Relaxed structures: Ga5N2PAs2

In Ga5N2PAs2, every As atom was replaced by Sb or Bi. Each began in the structure of Ga5N2PAs2, and the atoms and the lattice relaxed within its symmetry.

Ga5N2PSb2 (R3m), relaxed in r2SCAN (VASP):
{"group": "R3m", "cell": {"a": 3.777, "c": 47.644}, "sites": [["Ga", "3a", 0, 0, 0.0013], ["Ga", "3a", 0, 0, 0.201], ["Ga", "3a", 0, 0, 0.4008], ["Ga", "3a", 0, 0, 0.5843], ["Ga", "3a", 0, 0, 0.8166], ["N", "3a", 0, 0, 0.2417], ["N", "3a", 0, 0, 0.8568], ["P", "3a", 0, 0, 0.0502], ["Sb", "3a", 0, 0, 0.456], ["Sb", "3a", 0, 0, 0.6413]]}

Ga5N2PSb2 (R3m), relaxed in PBEsol (VASP):
{"group": "R3m", "cell": {"a": 3.75, "c": 47.775}, "sites": [["Ga", "3a", 0, 0, 0.1827], ["Ga", "3a", 0, 0, 0.416], ["Ga", "3a", 0, 0, 0.5993], ["Ga", "3a", 0, 0, 0.7989], ["Ga", "3a", 0, 0, 0.9987], ["N", "3a", 0, 0, 0.1429], ["N", "3a", 0, 0, 0.7583], ["P", "3a", 0, 0, 0.9499], ["Sb", "3a", 0, 0, 0.3592], ["Sb", "3a", 0, 0, 0.5442]]}

Ga5N2PBi2 (R3m), unstable to distortion according to a learned potential, relaxed in PBEsol (VASP):
{"group": "R3m", "cell": {"a": 3.249, "c": 62.528}, "sites": [["Bi", "3a", 0, 0, 0.4492], ["Bi", "3a", 0, 0, 0.6246], ["Ga", "3a", 0, 0, 0.0084], ["Ga", "3a", 0, 0, 0.2051], ["Ga", "3a", 0, 0, 0.4051], ["Ga", "3a", 0, 0, 0.58], ["Ga", "3a", 0, 0, 0.8302], ["N", "3a", 0, 0, 0.2363], ["N", "3a", 0, 0, 0.862], ["P", "3a", 0, 0, 0.0492]]}

Ga5N2PSb2 (R3m), held on the lattice of Ga5N2PAs2, relaxed in r2SCAN (VASP):
{"group": "R3m", "cell": {"a": 3.664, "c": 45.102}, "sites": [["Ga", "3a", 0, 0, 0.183], ["Ga", "3a", 0, 0, 0.4162], ["Ga", "3a", 0, 0, 0.5997], ["Ga", "3a", 0, 0, 0.7994], ["Ga", "3a", 0, 0, 0.9992], ["N", "3a", 0, 0, 0.1414], ["N", "3a", 0, 0, 0.7573], ["P", "3a", 0, 0, 0.9498], ["Sb", "3a", 0, 0, 0.3598], ["Sb", "3a", 0, 0, 0.5442]]}

Ga5N2PSb2 (R3m), held on the lattice of Ga5N2PAs2, relaxed in PBEsol (VASP):
{"group": "R3m", "cell": {"a": 3.648, "c": 45.254}, "sites": [["Ga", "3a", 0, 0, 0.1825], ["Ga", "3a", 0, 0, 0.4165], ["Ga", "3a", 0, 0, 0.5995], ["Ga", "3a", 0, 0, 0.7994], ["Ga", "3a", 0, 0, 0.9991], ["N", "3a", 0, 0, 0.1411], ["N", "3a", 0, 0, 0.7574], ["P", "3a", 0, 0, 0.9499], ["Sb", "3a", 0, 0, 0.3602], ["Sb", "3a", 0, 0, 0.5443]]}
